Relaxed structures: Mg2PBr

In Mg2PBr, every Mg atom was replaced by Ca or Zn. Each began in the structure of Mg2PBr, and the atoms and the lattice relaxed within its symmetry.

Mg2PBr (P-6m2), relaxed in r2SCAN (VASP):
{"group": "P-6m2", "cell": {"a": 4.586, "c": 5.338}, "sites": [["Br", "1e", "2/3", "1/3", 0], ["Mg", "1a", 0, 0, 0], ["Mg", "1f", "2/3", "1/3", 0.5], ["P", "1b", 0, 0, 0.5]]}

Mg2PBr (P-6m2), relaxed in LDA (GPAW):
{"group": "P-6m2", "cell": {"a": 4.535, "c": 5.283}, "sites": [["Br", "1e", "2/3", "1/3", 0], ["Mg", "1a", 0, 0, 0], ["Mg", "1f", "2/3", "1/3", 0.5], ["P", "1b", 0, 0, 0.5]]}

Mg2PBr (P-6m2), relaxed in revTPSS (VASP):
{"group": "P-6m2", "cell": {"a": 4.611, "c": 5.367}, "sites": [["Br", "1e", "2/3", "1/3", 0], ["Mg", "1a", 0, 0, 0], ["Mg", "1f", "2/3", "1/3", 0.5], ["P", "1b", 0, 0, 0.5]]}

Ca2PBr (P-6m2), relaxed in PBEsol (VASP):
{"group": "P-6m2", "cell": {"a": 4.988, "c": 5.702}, "sites": [["Br", "1e", "2/3", "1/3", 0], ["Ca", "1a", 0, 0, 0], ["Ca", "1f", "2/3", "1/3", 0.5], ["P", "1b", 0, 0, 0.5]]}

Ca2PBr (P-6m2), relaxed in LDA (GPAW):
{"group": "P-6m2", "cell": {"a": 4.923, "c": 5.638}, "sites": [["Br", "1e", "2/3", "1/3", 0], ["Ca", "1a", 0, 0, 0], ["Ca", "1f", "2/3", "1/3", 0.5], ["P", "1b", 0, 0, 0.5]]}

Ca2PBr (P-6m2), relaxed in revTPSS (VASP):
{"group": "P-6m2", "cell": {"a": 5.046, "c": 5.766}, "sites": [["Br", "1e", "2/3", "1/3", 0], ["Ca", "1a", 0, 0, 0], ["Ca", "1f", "2/3", "1/3", 0.5], ["P", "1b", 0, 0, 0.5]]}

Zn2PBr (P-6m2), unstable to distortion according to a learned potential, relaxed in r2SCAN (VASP):
{"group": "P-6m2", "cell": {"a": 4.321, "c": 5.425}, "sites": [["Br", "1e", "2/3", "1/3", 0], ["P", "1b", 0, 0, 0.5], ["Zn", "1a", 0, 0, 0], ["Zn", "1f", "2/3", "1/3", 0.5]]}

Zn2PBr (P-6m2), unstable to distortion according to a learned potential, relaxed in PBEsol (VASP):
{"group": "P-6m2", "cell": {"a": 4.302, "c": 5.376}, "sites": [["Br", "1e", "2/3", "1/3", 0], ["P", "1b", 0, 0, 0.5], ["Zn", "1a", 0, 0, 0], ["Zn", "1f", "2/3", "1/3", 0.5]]}

Zn2PBr (P-6m2), unstable to distortion according to a learned potential, relaxed in LDA (GPAW):
{"group": "P-6m2", "cell": {"a": 4.242, "c": 5.322}, "sites": [["Br", "1e", "2/3", "1/3", 0], ["P", "1b", 0, 0, 0.5], ["Zn", "1a", 0, 0, 0], ["Zn", "1f", "2/3", "1/3", 0.5]]}

Zn2PBr (P-6m2), unstable to distortion according to a learned potential, relaxed in revTPSS (VASP):
{"group": "P-6m2", "cell": {"a": 4.299, "c": 5.343}, "sites": [["Br", "1e", "2/3", "1/3", 0], ["P", "1b", 0, 0, 0.5], ["Zn", "1a", 0, 0, 0], ["Zn", "1f", "2/3", "1/3", 0.5]]}
